Magnetic moments of PbFe4O7 (C2/c)

The starting structure is that of SrGa4O7 (C2/c), with Ga replaced by Fe, and Sr replaced by Pb.

VASP relaxed the atoms and the lattice in PBE+U, with PBE PAW potentials (O, Fe_pv, Pb_d), a 520 eV cutoff, Gaussian smearing of 0.05 eV, U = 5.3 eV on Fe d and 3×3×4 k-points along the computed cell's own vectors. r2SCAN was run once at that geometry, with no U, from the same starting spins. The spins are collinear and spin–orbit coupling is left out, so no moment has an orbital part. An atom's moment is the part within a sphere round it, so the atoms' moments needn't add up to the cell's. In a test, such moments on V to Ni lay typically 0.2 to 0.4 μB from measured ordered moments. In a test, a search of spin orders like the one below ended with antiparallel spins for three in four known antiferromagnets, and with parallel ones for seven in eight ferromagnets.

Computing times, on virtual CPUs of a shared Intel Xeon server
Method | k-points | Work | Runs | Total CPU time
PBE+U (VASP) | 3×3×4 | 1 cell of 24 atoms, relaxed | 8 | 5.6 h
r2SCAN (VASP) | 3×3×4 | 1 cell of 24 atoms, fixed geometry | 1 | 95 min
A total includes any relaxation, mostly from another method's geometry, and further runs for band edges, spin states, other properties or references, whose cells and meshes can differ.

The PBE+U formation energy is against the pure elements, each relaxed by the same method but with no U on Fe. It includes the fitted corrections of Wang et al. (2021) that the Materials Project uses: −0.687 eV for each O and −2.256 eV for each Fe. In a test on known compounds, such values lay typically 0.05 eV per atom from measured enthalpies, and over 0.18 in one case of ten. It doesn't show whether the crystal is stable against other compounds.

Property | Method and value
Net spin moment of the 24-atom cell | PBE+U gives 0.00 μB, r2SCAN gives 0.00 μB
Formation energy | PBE+U gives −1.627 eV/atom
Volume | PBE+U gives 15.51 Å³ per atom

In PBE+U the state given has antiparallel spins that cancel, and a gap at the computed k-points. Its spins started with sizes of 5 μB on Fe. The crystal was first relaxed from a start with parallel spins, and two other patterns of signs were then tried at that geometry. The lower lay 220 meV per atom of Fe below the first state, so it was relaxed in its turn and is the one given. The first had parallel spins, with a net moment of 40.00 μB for this cell. An order that wasn't tried may lie lower. The relaxation kept the symmetry of the atoms and their starting spins. Any distortions of under 0.02 Å were then averaged out.

The crystal is monoclinic (C2/c). Its 24-atom cell in POSCAR format:
PbFe4O7
1.0
6.9152 -4.7719 0.0289
6.9152 4.7719 0.0289
-1.5677 0 5.6334
O Fe Pb
14 8 2
Direct
0.971 0.029 0.75
0.029 0.971 0.25
0.1293 0.6368 0.8449
0.3632 0.8707 0.6551
0.8707 0.3632 0.1551
0.6368 0.1293 0.3449
0.6683 0.5627 0.5784
0.4373 0.3317 0.9216
0.2496 0.1359 0.0786
0.8641 0.7504 0.4214
0.7504 0.8641 0.9214
0.1359 0.2496 0.5786
0.5627 0.6683 0.0784
0.3317 0.4373 0.4216
0.25 0.4229 0.6899
0.5771 0.75 0.8101
0.75 0.5771 0.3101
0.4229 0.25 0.1899
0.939 0.8185 0.7503
0.1815 0.061 0.7497
0.8185 0.939 0.2503
0.061 0.1815 0.2497
0.6989 0.3011 0.75
0.3011 0.6989 0.25

Spin moments in μB, in the same order of atoms:
PBE+U: 0.00 0.00 −0.01 0.01 −0.01 0.01 0.00 0.00 −0.07 0.07 −0.07 0.07 0.00 0.00 4.15 −4.15 4.15 −4.15 −4.17 4.17 4.17 −4.17 0.00 0.00
r2SCAN: 0.00 0.00 −0.01 0.01 −0.01 0.01 0.00 0.00 −0.08 0.08 −0.08 0.08 0.00 0.00 3.88 −3.88 3.88 −3.88 −3.91 3.91 3.91 −3.91 0.00 0.00